Tetragonal Mg3AuIn2 from first principles

This crystal was derived from Sc3AuIn2 (P4/mmm) by replacing Sc by Mg.

Method
The geometry is from r2SCAN (VASP, 450 eV cutoff) under symmetry constraints. Values from the machine-learned potential MACE-MPA-0 follow a separate relaxation.

Computing times, on virtual CPUs of a shared Intel Xeon server
Method | k-points | One run
r2SCAN (VASP) | 10×10×3 | 2.6 min on 1 CPU
r2SCAN+SOC (VASP) | 10×10×3 | 2.8 min on 4 CPUs
MACE-MPA-0 | n/a | under 1 s on 1 CPU
One run is the wall time to compute the 6-atom cell from scratch, at fixed geometry with those k-points, plus any analysis of its bands, orbitals and charges, which differs between methods.

r2SCAN: This metal's shear constants change too much with the k-mesh or smearing to give. The density of states is a broadened average over interpolated bands, and can be 20% or more from the value at the Fermi level itself.

Properties
Property | Method and value
Formation energy (eV/atom) | r2SCAN gives −0.303, MACE-MPA-0 gives −0.269
Volume per atom (Å³) | r2SCAN gives 20.94, MACE-MPA-0 gives 21.62
Bulk modulus (GPa) | r2SCAN gives 57, MACE-MPA-0 gives 43
Density of states at E_F (states/eV per atom) | r2SCAN gives 0.33

It has no band gap in r2SCAN.

Stability
At 0 K, PBEsol in the program VASP finds no imaginary vibration at the zone centre.

Structure
The crystal is tetragonal (P4/mmm). Its primitive cell in extended XYZ format, in Å:
6
Lattice="3.3236 0 0 0 3.3236 0 0 0 11.3725" pbc="T T T"
Mg 0 0 0
Mg 0 0 4.14
Mg 0 0 7.232
In 1.662 1.662 2.061
In 1.662 1.662 9.311
Au 1.662 1.662 5.686